Relaxed structures: Cd4Hg3Se2Te5

One point defect at a time was put into Cd4Hg3Se2Te5: Cd vacancy (site 4 of 4); Te vacancy (site 5 of 5). The perfect cell has 28 atoms. Its lattice was held, and the atoms relaxed.

Cd4Hg3Se2Te5 (P1), relaxed in r2SCAN (our DFT code):
28
Lattice="0 -9.1394 0 -9.9024 -2.2849 -0.0129 4.156 -4.5697 -10.3509" pbc="T T T"
Cd 4.046 -9.139 -10.151
Cd 4.046 -4.57 -10.151
Te -0.402 -11.424 -9.246
Te -0.402 -6.855 -9.246
Cd -2.023 -13.709 -8.937
Cd -2.023 -9.139 -8.937
Se 3.064 -9.14 -7.676
Se 3.064 -4.57 -7.676
Cd 1.677 -11.425 -7.289
Cd 1.677 -6.855 -7.289
Te -3.115 -9.138 -6.329
Te -3.115 -4.569 -6.329
Hg -4.74 -11.422 -5.964
Hg -4.74 -6.853 -5.964
Se 0.529 -11.425 -4.876
Se 0.529 -6.855 -4.876
Hg -0.917 -9.139 -4.522
Hg -0.917 -4.569 -4.522
Te -5.844 -11.424 -3.362
Te -5.844 -6.854 -3.362
Hg -7.476 -9.138 -2.977
Hg -7.476 -4.569 -2.977
Te -2.022 -9.141 -1.905
Te -2.022 -4.571 -1.905
Cd -3.647 -6.856 -1.58
Cd -3.647 -2.286 -1.58
Te -8.416 -9.14 -0.307
Te -8.416 -4.57 -0.307

Cd4Hg3Se2Te5 (P1), relaxed in PBEsol (our DFT code):
28
Lattice="0 -9.0491 0 -9.8135 -2.2622 -0.0127 4.1187 -4.5246 -10.2508" pbc="T T T"
Cd 4.005 -9.048 -10.054
Cd 4.005 -4.524 -10.054
Te -0.405 -11.311 -9.155
Te -0.405 -6.786 -9.155
Cd -2.015 -13.573 -8.849
Cd -2.015 -9.048 -8.849
Se 3.036 -9.05 -7.6
Se 3.036 -4.525 -7.6
Cd 1.657 -11.312 -7.223
Cd 1.657 -6.788 -7.223
Te -3.082 -9.048 -6.263
Te -3.082 -4.524 -6.263
Hg -4.698 -11.31 -5.916
Hg -4.698 -6.786 -5.916
Se 0.528 -11.312 -4.823
Se 0.528 -6.787 -4.823
Hg -0.899 -9.049 -4.479
Hg -0.899 -4.525 -4.479
Te -5.781 -11.311 -3.331
Te -5.781 -6.787 -3.331
Hg -7.403 -9.048 -2.951
Hg -7.403 -4.524 -2.951
Te -2.004 -9.051 -1.885
Te -2.004 -4.526 -1.885
Cd -3.616 -6.788 -1.558
Cd -3.616 -2.264 -1.558
Te -8.343 -9.048 -0.308
Te -8.343 -4.524 -0.308

Cd4Hg3Se2Te5 (P1), relaxed in r2SCAN+D4 (our DFT code):
28
Lattice="0 -9.1024 0 -9.8563 -2.2756 -0.0136 4.1359 -4.5512 -10.3061" pbc="T T T"
Cd 4.022 -9.102 -10.104
Cd 4.022 -4.551 -10.104
Te -0.394 -11.378 -9.209
Te -0.394 -6.827 -9.209
Cd -2.009 -13.654 -8.903
Cd -2.009 -9.102 -8.903
Se 3.048 -9.103 -7.638
Se 3.048 -4.552 -7.638
Cd 1.672 -11.379 -7.257
Cd 1.672 -6.827 -7.257
Te -3.099 -9.101 -6.305
Te -3.099 -4.55 -6.305
Hg -4.715 -11.376 -5.936
Hg -4.715 -6.825 -5.936
Se 0.525 -11.378 -4.856
Se 0.525 -6.827 -4.856
Hg -0.912 -9.102 -4.506
Hg -0.912 -4.551 -4.506
Te -5.821 -11.378 -3.347
Te -5.821 -6.826 -3.347
Hg -7.448 -9.101 -2.961
Hg -7.448 -4.55 -2.961
Te -2.011 -9.104 -1.899
Te -2.011 -4.553 -1.899
Cd -3.63 -6.828 -1.579
Cd -3.63 -2.277 -1.579
Te -8.379 -9.102 -0.301
Te -8.379 -4.551 -0.301

Cd4Hg3Se2Te5 (P1), relaxed in rev-vdW-DF2 (CP2K):
28
Lattice="0 -9.2367 0 -10.0093 -2.3092 -0.011 4.203 -4.6184 -10.4565" pbc="T T T"
Cd 4.09 -9.24 -10.257
Cd 4.09 -4.621 -10.257
Te -0.411 -11.544 -9.344
Te -0.411 -6.925 -9.344
Cd -2.04 -13.852 -9.021
Cd -2.04 -9.234 -9.021
Se 3.08 -9.237 -7.764
Se 3.08 -4.619 -7.764
Cd 1.684 -11.546 -7.373
Cd 1.684 -6.928 -7.373
Te -3.137 -9.234 -6.39
Te -3.137 -4.616 -6.39
Hg -4.8 -11.543 -6.05
Hg -4.8 -6.925 -6.05
Se 0.547 -11.547 -4.928
Se 0.547 -6.929 -4.928
Hg -0.905 -9.237 -4.559
Hg -0.905 -4.619 -4.559
Te -5.892 -11.542 -3.397
Te -5.892 -6.923 -3.397
Hg -7.556 -9.23 -2.995
Hg -7.556 -4.612 -2.995
Te -2.046 -9.243 -1.915
Te -2.046 -4.625 -1.915
Cd -3.686 -6.935 -1.592
Cd -3.686 -2.316 -1.592
Te -8.511 -9.239 -0.291
Te -8.511 -4.621 -0.291

A neutral Cd vacancy (site 4 of 4) in Cd4Hg3Se2Te5 (P1), 28-atom cell, relaxed in r2SCAN (our DFT code):
27
Lattice="0 -9.1394 0 -9.9024 -2.2849 -0.0129 4.156 -4.5697 -10.3509" pbc="T T T"
Cd -5.785 -11.326 -10.188
Cd -5.775 -6.976 -10.228
Te -0.543 -11.247 -9.155
Te -0.565 -7.025 -9.169
Cd -1.914 -13.701 -8.944
Se -6.807 -11.417 -7.698
Se 3.081 -4.584 -7.718
Cd 1.659 -11.429 -7.363
Cd 1.621 -6.854 -7.37
Te -2.994 -9.128 -6.637
Te -3.154 -4.566 -6.34
Hg -4.68 -11.262 -5.968
Hg -4.707 -6.98 -5.994
Se 0.518 -11.418 -4.881
Se 0.537 -6.866 -4.871
Hg -1.048 -9.13 -4.583
Hg -0.933 -4.591 -4.561
Te -5.824 -11.467 -3.38
Te -5.811 -6.839 -3.375
Hg -7.446 -9.148 -2.966
Hg -7.644 -4.588 -2.865
Te -2.068 -9.133 -1.891
Te -2.021 -4.545 -1.89
Cd -3.685 -6.817 -1.44
Cd -3.71 -2.286 -1.444
Te -8.389 -9.148 -0.295
Te -8.155 -4.588 -0.132

A neutral Cd vacancy (site 4 of 4) in Cd4Hg3Se2Te5 (P1), 28-atom cell, relaxed in PBEsol (our DFT code):
27
Lattice="0 -9.0491 0 -9.8135 -2.2622 -0.0127 4.1187 -4.5246 -10.2508" pbc="T T T"
Cd -5.723 -11.205 -10.091
Cd -5.717 -6.919 -10.139
Te -0.613 -6.998 -9.066
Te -0.588 -11.09 -9.049
Cd -1.895 -13.563 -8.858
Se 3.038 -4.538 -7.653
Se 3.054 -9.041 -7.614
Cd 1.61 -11.317 -7.289
Cd 1.58 -6.784 -7.311
Te -2.946 -9.037 -6.634
Te -3.121 -4.522 -6.277
Hg -4.667 -6.914 -5.966
Hg -4.636 -11.153 -5.949
Se 0.531 -11.304 -4.802
Se 0.517 -6.798 -4.822
Hg -1.041 -9.055 -4.55
Hg -0.923 -4.528 -4.499
Te -5.749 -11.337 -3.358
Te -5.736 -6.788 -3.346
Hg -7.39 -9.059 -2.944
Hg -7.485 -4.539 -2.831
Te -2.053 -9.048 -1.869
Te -2.007 -4.499 -1.856
Cd -3.652 -6.754 -1.398
Cd -3.683 -2.262 -1.404
Te -8.314 -9.059 -0.291
Te -8.043 -4.543 -0.101

A neutral Cd vacancy (site 4 of 4) in Cd4Hg3Se2Te5 (P1), 28-atom cell, relaxed in r2SCAN+D4 (our DFT code):
27
Lattice="0 -9.1024 0 -9.8563 -2.2756 -0.0136 4.1359 -4.5512 -10.3061" pbc="T T T"
Cd -5.747 -6.956 -10.186
Cd -5.753 -11.275 -10.141
Te -0.558 -11.178 -9.109
Te -0.582 -7.015 -9.125
Cd -1.896 -13.643 -8.908
Se -6.776 -11.37 -7.663
Se 3.058 -4.566 -7.687
Cd 1.646 -11.381 -7.333
Cd 1.606 -6.828 -7.342
Te -2.966 -9.089 -6.637
Te -3.143 -4.549 -6.316
Hg -4.684 -6.96 -5.975
Hg -4.65 -11.209 -5.947
Se 0.515 -11.371 -4.858
Se 0.533 -6.84 -4.849
Hg -1.047 -9.092 -4.565
Hg -0.93 -4.573 -4.544
Te -5.796 -11.423 -3.372
Te -5.78 -6.812 -3.364
Hg -7.41 -9.112 -2.95
Hg -7.609 -4.572 -2.849
Te -2.062 -9.097 -1.881
Te -2.007 -4.524 -1.879
Cd -3.668 -6.785 -1.426
Cd -3.699 -2.279 -1.433
Te -8.35 -9.113 -0.29
Te -8.095 -4.569 -0.117

A neutral Cd vacancy (site 4 of 4) in Cd4Hg3Se2Te5 (P1), 28-atom cell, relaxed in rev-vdW-DF2 (CP2K):
27
Lattice="0 -9.2367 0 -10.0093 -2.3092 -0.011 4.203 -4.6184 -10.4565" pbc="T T T"
Cd -5.838 -11.435 -10.296
Cd -5.825 -7.064 -10.339
Te -0.595 -11.321 -9.237
Te -0.629 -7.149 -9.249
Cd -1.911 -13.845 -9.038
Se 3.101 -9.228 -7.779
Se 3.088 -4.633 -7.815
Cd 1.606 -6.921 -7.469
Cd 1.642 -11.554 -7.447
Te -3.002 -9.223 -6.773
Te -3.186 -4.614 -6.416
Hg -4.742 -11.38 -6.073
Hg -4.769 -7.059 -6.084
Se 0.549 -11.535 -4.914
Se 0.54 -6.94 -4.929
Hg -1.055 -9.236 -4.638
Hg -0.932 -4.623 -4.604
Te -5.86 -11.578 -3.413
Te -5.839 -6.925 -3.396
Hg -7.539 -9.245 -2.986
Hg -7.653 -4.636 -2.872
Te -2.09 -9.241 -1.896
Te -2.043 -4.587 -1.895
Cd -3.703 -6.894 -1.417
Cd -3.756 -2.309 -1.423
Te -8.484 -9.246 -0.272
Te -8.207 -4.638 -0.079

A neutral Te vacancy (site 5 of 5) in Cd4Hg3Se2Te5 (P1), 28-atom cell, relaxed in r2SCAN (our DFT code):
27
Lattice="0 -9.1394 0 -9.9024 -2.2849 -0.0129 4.156 -4.5697 -10.3509" pbc="T T T"
Cd 3.942 -9.165 -10.081
Cd 3.987 -4.616 -10.129
Te -0.479 -11.541 -9.21
Te -0.488 -6.966 -9.18
Cd -2.097 -9.262 -9.066
Cd -2.129 -13.845 -8.812
Se 2.921 -4.618 -7.679
Se -6.684 -11.468 -7.58
Cd 1.644 -11.299 -7.287
Cd 1.689 -7.06 -7.279
Hg -3.66 -9.828 -6.613
Te -3.234 -4.288 -6.265
Hg -5.092 -6.273 -5.933
Se 0.512 -2.487 -4.868
Se 0.542 -6.994 -4.823
Hg -1.164 -4.96 -4.548
Hg -0.475 -9.348 -4.114
Te -5.719 -11.465 -3.688
Te -5.901 -6.996 -3.348
Hg -7.322 -4.533 -3.057
Hg -7.4 -9.464 -2.822
Te -2.146 -9.229 -1.865
Te -2.078 -4.601 -1.872
Cd -3.706 -6.858 -1.567
Cd -3.862 -2.396 -1.597
Te -8.483 -4.613 -0.388
Te -8.478 -9.177 -0.26

A neutral Te vacancy (site 5 of 5) in Cd4Hg3Se2Te5 (P1), 28-atom cell, relaxed in PBEsol (our DFT code):
27
Lattice="0 -9.0491 0 -9.8135 -2.2622 -0.0127 4.1187 -4.5246 -10.2508" pbc="T T T"
Cd 3.951 -9.072 -10
Cd 3.982 -4.551 -10.036
Te -0.472 -11.424 -9.121
Te -0.522 -6.952 -9.078
Cd -2.163 -9.215 -8.808
Cd -2.088 -13.717 -8.738
Se 2.904 -4.57 -7.613
Se -6.612 -11.343 -7.506
Cd 1.636 -11.207 -7.243
Cd 1.65 -6.976 -7.229
Hg -3.826 -10.153 -6.703
Te -3.196 -4.256 -6.214
Hg -5.059 -6.217 -5.855
Se 0.541 -11.462 -4.811
Se 0.519 -6.868 -4.79
Hg -1.075 -4.713 -4.47
Hg -0.475 -9.191 -4.045
Te -5.631 -11.331 -3.694
Te -5.839 -6.897 -3.285
Hg -7.233 -4.449 -2.994
Hg -7.333 -9.324 -2.882
Te -2.129 -9.152 -1.814
Te -2.053 -4.543 -1.836
Cd -3.851 -2.382 -1.56
Cd -3.646 -6.793 -1.538
Te -8.385 -4.551 -0.385
Te -8.366 -9.08 -0.293

A neutral Te vacancy (site 5 of 5) in Cd4Hg3Se2Te5 (P1), 28-atom cell, relaxed in r2SCAN+D4 (our DFT code):
27
Lattice="0 -9.1024 0 -9.8563 -2.2756 -0.0136 4.1359 -4.5512 -10.3061" pbc="T T T"
Cd 3.967 -4.6 -10.095
Cd 3.927 -9.129 -10.038
Te -0.473 -11.487 -9.163
Te -0.487 -6.941 -9.136
Cd -2.101 -9.224 -8.984
Cd -2.115 -13.785 -8.772
Se 2.911 -4.608 -7.649
Se -6.628 -11.425 -7.536
Cd 1.652 -11.257 -7.258
Cd 1.688 -7.04 -7.252
Hg -3.649 -9.774 -6.527
Te -3.232 -4.25 -6.242
Hg -5.052 -6.263 -5.911
Se 0.507 -2.482 -4.852
Se 0.528 -6.967 -4.813
Hg -1.157 -4.924 -4.541
Hg -0.497 -9.311 -4.113
Te -5.686 -11.417 -3.697
Te -5.878 -6.975 -3.335
Hg -7.286 -4.514 -3.049
Hg -7.375 -9.432 -2.825
Te -2.148 -9.193 -1.86
Te -2.064 -4.577 -1.867
Cd -3.691 -6.823 -1.559
Cd -3.857 -2.391 -1.592
Te -8.435 -4.595 -0.386
Te -8.435 -9.143 -0.265

A neutral Te vacancy (site 5 of 5) in Cd4Hg3Se2Te5 (P1), 28-atom cell, relaxed in rev-vdW-DF2 (CP2K):
27
Lattice="0 -9.2367 0 -10.0093 -2.3092 -0.011 4.203 -4.6184 -10.4565" pbc="T T T"
Cd 3.969 -9.317 -10.16
Cd 4.032 -4.683 -10.239
Te -0.484 -11.684 -9.298
Te -0.478 -7.012 -9.286
Cd -2.063 -9.347 -9.228
Cd -2.184 -13.995 -8.879
Se 2.933 -4.697 -7.77
Se -6.712 -11.63 -7.605
Cd 1.665 -11.435 -7.367
Cd 1.718 -7.187 -7.367
Hg -3.42 -9.56 -6.415
Te -3.336 -4.272 -6.336
Hg -5.122 -6.408 -6.002
Se 0.517 -7.064 -4.908
Se 0.505 -2.532 -4.923
Hg -1.184 -4.941 -4.629
Hg -0.575 -9.441 -4.23
Te -5.776 -11.623 -3.78
Te -5.976 -7.096 -3.365
Hg -7.427 -4.596 -3.064
Hg -7.51 -9.594 -2.91
Te -2.189 -9.353 -1.876
Te -2.102 -4.656 -1.884
Cd -3.738 -6.943 -1.583
Cd -3.933 -2.442 -1.637
Te -8.593 -4.702 -0.355
Te -8.573 -9.303 -0.278
